Relaxed structures: CrSiTe3

Sheets with different numbers of (0001) layers were taken from layered CrSiTe3, stacked as in the bulk. Indices refer to the conventional cell of the ordered crystal (R-3). Each sheet stands free in vacuum, and its atoms and in-plane lattice relaxed.

CrSiTe3 (R-3), spin-polarized, relaxed in PBE+D3(BJ) (VASP):
{"group": "R-3", "cell": {"a": 6.751, "c": 19.885}, "sites": [["Cr", "6c", 0, 0, 0.3347], ["Si", "6c", 0, 0, 0.0572], ["Te", "18f", 0.004, 0.6372, 0.9141]]}

A sheet of CrSiTe3 (R-3), 1 layer, spin-polarized, relaxed in PBE+D3(BJ) (VASP):
10
Lattice="6.7316 0 0 -3.3658 5.8297 0 0 0 16.4079" pbc="T T F"
Te 4.272 0 6.475
Te 1.23 2.13 6.475
Te -2.136 3.7 6.475
Si 0 0 7.067
Cr 3.366 1.943 8.204
Cr 0 3.886 8.204
Si 0 0 9.34
Te 2.459 0 9.933
Te -1.23 2.13 9.933
Te 2.136 3.7 9.933

A sheet of CrSiTe3 (R-3), 2 layers, spin-polarized, relaxed in PBE+D3(BJ) (VASP):
20
Lattice="6.7386 0 0 -3.3693 5.8358 0 0 0 23.0156" pbc="T T F"
Te 1.223 2.136 6.439
Te -2.131 3.709 6.439
Te 0.908 5.827 6.439
Si 0 0 7.029
Cr 3.369 1.945 8.152
Cr 0 3.891 8.178
Si 0 0 9.302
Te 2.46 0.014 9.879
Te 5.497 2.123 9.879
Te 2.151 3.699 9.879
Te 0.909 1.932 13.136
Te -2.151 4.082 13.136
Te 1.242 5.658 13.136
Si 3.369 1.945 13.713
Cr 0 3.891 14.838
Cr 0 0 14.864
Si 3.369 1.945 15.987
Te -0.908 1.954 16.577
Te 2.131 4.072 16.577
Te -1.223 5.645 16.577
